Relaxed structures: TiMo2Se6

Biaxial strain was applied to TiMo2Se6 in the (0001) plane. Positive strain is tensile. The atoms and the rest of the lattice relaxed, so that the only stress is the imposed one.

TiMo2Se6 (P3m1), relaxed in HSE06+D3(BJ) (our DFT code):
{"group": "P3m1", "cell": {"a": 3.293, "c": 18.45}, "sites": [["Mo", "1a", 0, 0, 0.6666], ["Mo", "1c", "2/3", "1/3", 0.999], ["Se", "1a", 0, 0, 0.2467], ["Se", "1a", 0, 0, 0.4226], ["Se", "1b", "1/3", "2/3", 0.0875], ["Se", "1b", "1/3", "2/3", 0.9106], ["Se", "1c", "2/3", "1/3", 0.5781], ["Se", "1c", "2/3", "1/3", 0.7549], ["Ti", "1b", "1/3", "2/3", 0.3349]]}

TiMo2Se6 (P3m1), relaxed in LDA (CP2K):
{"group": "P3m1", "cell": {"a": 3.317, "c": 18.639}, "sites": [["Mo", "1a", 0, 0, 0.6653], ["Mo", "1c", "2/3", "1/3", 0.0008], ["Se", "1a", 0, 0, 0.2472], ["Se", "1a", 0, 0, 0.4211], ["Se", "1b", "1/3", "2/3", 0.0886], ["Se", "1b", "1/3", "2/3", 0.913], ["Se", "1c", "2/3", "1/3", 0.5774], ["Se", "1c", "2/3", "1/3", 0.7531], ["Ti", "1b", "1/3", "2/3", 0.3344]]}

TiMo2Se6 (P3m1), -0.5% biaxial strain in the (0001) plane, relaxed in r2SCAN+D3(BJ) (our DFT code):
{"group": "P3m1", "cell": {"a": 3.342, "c": 19.268}, "sites": [["Mo", "1a", 0, 0, 0.6666], ["Mo", "1c", "2/3", "1/3", 0.9995], ["Se", "1a", 0, 0, 0.2495], ["Se", "1a", 0, 0, 0.419], ["Se", "1b", "1/3", "2/3", 0.0846], ["Se", "1b", "1/3", "2/3", 0.9144], ["Se", "1c", "2/3", "1/3", 0.5814], ["Se", "1c", "2/3", "1/3", 0.7516], ["Ti", "1b", "1/3", "2/3", 0.3344]]}

TiMo2Se6 (P3m1), -0.5% biaxial strain in the (0001) plane, relaxed in rVV10 (our DFT code):
{"group": "P3m1", "cell": {"a": 3.397, "c": 19.366}, "sites": [["Mo", "1a", 0, 0, 0.6664], ["Mo", "1c", "2/3", "1/3", 0], ["Se", "1a", 0, 0, 0.2483], ["Se", "1a", 0, 0, 0.4196], ["Se", "1b", "1/3", "2/3", 0.0862], ["Se", "1b", "1/3", "2/3", 0.9137], ["Se", "1c", "2/3", "1/3", 0.5801], ["Se", "1c", "2/3", "1/3", 0.7526], ["Ti", "1b", "1/3", "2/3", 0.3342]]}

TiMo2Se6 (P3m1), -0.5% biaxial strain in the (0001) plane, relaxed in HSE06+D3(BJ) (our DFT code):
{"group": "P3m1", "cell": {"a": 3.277, "c": 18.498}, "sites": [["Mo", "1a", 0, 0, 0.6667], ["Mo", "1c", "2/3", "1/3", 0.9989], ["Se", "1a", 0, 0, 0.2467], ["Se", "1a", 0, 0, 0.4227], ["Se", "1b", "1/3", "2/3", 0.0875], ["Se", "1b", "1/3", "2/3", 0.9104], ["Se", "1c", "2/3", "1/3", 0.5781], ["Se", "1c", "2/3", "1/3", 0.7551], ["Ti", "1b", "1/3", "2/3", 0.335]]}

TiMo2Se6 (P3m1), -0.5% biaxial strain in the (0001) plane, relaxed in LDA (CP2K):
{"group": "P3m1", "cell": {"a": 3.3, "c": 18.721}, "sites": [["Mo", "1a", 0, 0, 0.6653], ["Mo", "1c", "2/3", "1/3", 0.0008], ["Se", "1a", 0, 0, 0.2473], ["Se", "1a", 0, 0, 0.4211], ["Se", "1b", "1/3", "2/3", 0.0885], ["Se", "1b", "1/3", "2/3", 0.9129], ["Se", "1c", "2/3", "1/3", 0.5775], ["Se", "1c", "2/3", "1/3", 0.753], ["Ti", "1b", "1/3", "2/3", 0.3346]]}

TiMo2Se6 (P3m1), -1% biaxial strain in the (0001) plane, relaxed in r2SCAN+D3(BJ) (our DFT code):
{"group": "P3m1", "cell": {"a": 3.325, "c": 19.323}, "sites": [["Mo", "1a", 0, 0, 0.6665], ["Mo", "1c", "2/3", "1/3", 0.9995], ["Se", "1a", 0, 0, 0.2496], ["Se", "1a", 0, 0, 0.419], ["Se", "1b", "1/3", "2/3", 0.0847], ["Se", "1b", "1/3", "2/3", 0.9143], ["Se", "1c", "2/3", "1/3", 0.5812], ["Se", "1c", "2/3", "1/3", 0.7516], ["Ti", "1b", "1/3", "2/3", 0.3345]]}

TiMo2Se6 (P3m1), -1% biaxial strain in the (0001) plane, relaxed in rVV10 (our DFT code):
{"group": "P3m1", "cell": {"a": 3.38, "c": 19.431}, "sites": [["Mo", "1a", 0, 0, 0.6664], ["Mo", "1c", "2/3", "1/3", 0.9999], ["Se", "1a", 0, 0, 0.2484], ["Se", "1a", 0, 0, 0.4196], ["Se", "1b", "1/3", "2/3", 0.0862], ["Se", "1b", "1/3", "2/3", 0.9136], ["Se", "1c", "2/3", "1/3", 0.5801], ["Se", "1c", "2/3", "1/3", 0.7526], ["Ti", "1b", "1/3", "2/3", 0.3342]]}

TiMo2Se6 (P3m1), -1% biaxial strain in the (0001) plane, relaxed in HSE06+D3(BJ) (our DFT code):
{"group": "P3m1", "cell": {"a": 3.26, "c": 18.544}, "sites": [["Mo", "1a", 0, 0, 0.6666], ["Mo", "1c", "2/3", "1/3", 0.999], ["Se", "1a", 0, 0, 0.2467], ["Se", "1a", 0, 0, 0.4227], ["Se", "1b", "1/3", "2/3", 0.0876], ["Se", "1b", "1/3", "2/3", 0.9104], ["Se", "1c", "2/3", "1/3", 0.5779], ["Se", "1c", "2/3", "1/3", 0.7551], ["Ti", "1b", "1/3", "2/3", 0.335]]}

TiMo2Se6 (P3m1), -1% biaxial strain in the (0001) plane, relaxed in LDA (CP2K):
{"group": "P3m1", "cell": {"a": 3.284, "c": 18.805}, "sites": [["Mo", "1a", 0, 0, 0.6652], ["Mo", "1c", "2/3", "1/3", 0.0007], ["Se", "1a", 0, 0, 0.2475], ["Se", "1a", 0, 0, 0.4212], ["Se", "1b", "1/3", "2/3", 0.0883], ["Se", "1b", "1/3", "2/3", 0.9129], ["Se", "1c", "2/3", "1/3", 0.5775], ["Se", "1c", "2/3", "1/3", 0.7529], ["Ti", "1b", "1/3", "2/3", 0.3347]]}

TiMo2Se6 (P3m1), -1.5% biaxial strain in the (0001) plane, relaxed in r2SCAN+D3(BJ) (our DFT code):
{"group": "P3m1", "cell": {"a": 3.308, "c": 19.378}, "sites": [["Mo", "1a", 0, 0, 0.6664], ["Mo", "1c", "2/3", "1/3", 0.9996], ["Se", "1a", 0, 0, 0.2496], ["Se", "1a", 0, 0, 0.4191], ["Se", "1b", "1/3", "2/3", 0.0848], ["Se", "1b", "1/3", "2/3", 0.9143], ["Se", "1c", "2/3", "1/3", 0.5811], ["Se", "1c", "2/3", "1/3", 0.7516], ["Ti", "1b", "1/3", "2/3", 0.3345]]}

TiMo2Se6 (P3m1), -1.5% biaxial strain in the (0001) plane, relaxed in rVV10 (our DFT code):
{"group": "P3m1", "cell": {"a": 3.363, "c": 19.503}, "sites": [["Mo", "1a", 0, 0, 0.6664], ["Mo", "1c", "2/3", "1/3", 0.9998], ["Se", "1a", 0, 0, 0.2485], ["Se", "1a", 0, 0, 0.4196], ["Se", "1b", "1/3", "2/3", 0.0861], ["Se", "1b", "1/3", "2/3", 0.9136], ["Se", "1c", "2/3", "1/3", 0.5801], ["Se", "1c", "2/3", "1/3", 0.7526], ["Ti", "1b", "1/3", "2/3", 0.3343]]}

TiMo2Se6 (P3m1), -1.5% biaxial strain in the (0001) plane, relaxed in HSE06+D3(BJ) (our DFT code):
{"group": "P3m1", "cell": {"a": 3.244, "c": 18.593}, "sites": [["Mo", "1a", 0, 0, 0.6664], ["Mo", "1c", "2/3", "1/3", 0.9991], ["Se", "1a", 0, 0, 0.2468], ["Se", "1a", 0, 0, 0.4228], ["Se", "1b", "1/3", "2/3", 0.0878], ["Se", "1b", "1/3", "2/3", 0.9104], ["Se", "1c", "2/3", "1/3", 0.5777], ["Se", "1c", "2/3", "1/3", 0.755], ["Ti", "1b", "1/3", "2/3", 0.3351]]}

TiMo2Se6 (P3m1), -1.5% biaxial strain in the (0001) plane, relaxed in LDA (CP2K):
{"group": "P3m1", "cell": {"a": 3.267, "c": 18.894}, "sites": [["Mo", "1a", 0, 0, 0.6652], ["Mo", "1c", "2/3", "1/3", 0.0006], ["Se", "1a", 0, 0, 0.2477], ["Se", "1a", 0, 0, 0.4213], ["Se", "1b", "1/3", "2/3", 0.0882], ["Se", "1b", "1/3", "2/3", 0.9129], ["Se", "1c", "2/3", "1/3", 0.5775], ["Se", "1c", "2/3", "1/3", 0.7528], ["Ti", "1b", "1/3", "2/3", 0.3348]]}

TiMo2Se6 (P3m1), -1.5% biaxial strain in the (0001) plane, other dimensions held, relaxed in r2SCAN+D3(BJ) (our DFT code):
{"group": "P3m1", "cell": {"a": 3.308, "c": 19.213}, "sites": [["Mo", "1a", 0, 0, 0.6664], ["Mo", "1c", "2/3", "1/3", 0.9996], ["Se", "1a", 0, 0, 0.2489], ["Se", "1a", 0, 0, 0.4196], ["Se", "1b", "1/3", "2/3", 0.0855], ["Se", "1b", "1/3", "2/3", 0.9137], ["Se", "1c", "2/3", "1/3", 0.5805], ["Se", "1c", "2/3", "1/3", 0.7522], ["Ti", "1b", "1/3", "2/3", 0.3345]]}

TiMo2Se6 (P3m1), -1.5% biaxial strain in the (0001) plane, other dimensions held, relaxed in rVV10 (our DFT code):
{"group": "P3m1", "cell": {"a": 3.363, "c": 19.306}, "sites": [["Mo", "1a", 0, 0, 0.6663], ["Mo", "1c", "2/3", "1/3", 0], ["Se", "1a", 0, 0, 0.2478], ["Se", "1a", 0, 0, 0.4203], ["Se", "1b", "1/3", "2/3", 0.087], ["Se", "1b", "1/3", "2/3", 0.9129], ["Se", "1c", "2/3", "1/3", 0.5792], ["Se", "1c", "2/3", "1/3", 0.7532], ["Ti", "1b", "1/3", "2/3", 0.3343]]}

TiMo2Se6 (P3m1), -1.5% biaxial strain in the (0001) plane, other dimensions held, relaxed in HSE06+D3(BJ) (our DFT code):
{"group": "P3m1", "cell": {"a": 3.244, "c": 18.452}, "sites": [["Mo", "1a", 0, 0, 0.6664], ["Mo", "1c", "2/3", "1/3", 0.9991], ["Se", "1a", 0, 0, 0.2461], ["Se", "1a", 0, 0, 0.4233], ["Se", "1b", "1/3", "2/3", 0.0884], ["Se", "1b", "1/3", "2/3", 0.9099], ["Se", "1c", "2/3", "1/3", 0.5771], ["Se", "1c", "2/3", "1/3", 0.7556], ["Ti", "1b", "1/3", "2/3", 0.3351]]}

TiMo2Se6 (P3m1), -1.5% biaxial strain in the (0001) plane, other dimensions held, relaxed in LDA (CP2K):
{"group": "P3m1", "cell": {"a": 3.267, "c": 18.641}, "sites": [["Mo", "1a", 0, 0, 0.6653], ["Mo", "1c", "2/3", "1/3", 0.0006], ["Se", "1a", 0, 0, 0.2467], ["Se", "1a", 0, 0, 0.4221], ["Se", "1b", "1/3", "2/3", 0.0892], ["Se", "1b", "1/3", "2/3", 0.9119], ["Se", "1c", "2/3", "1/3", 0.5765], ["Se", "1c", "2/3", "1/3", 0.7539], ["Ti", "1b", "1/3", "2/3", 0.3347]]}
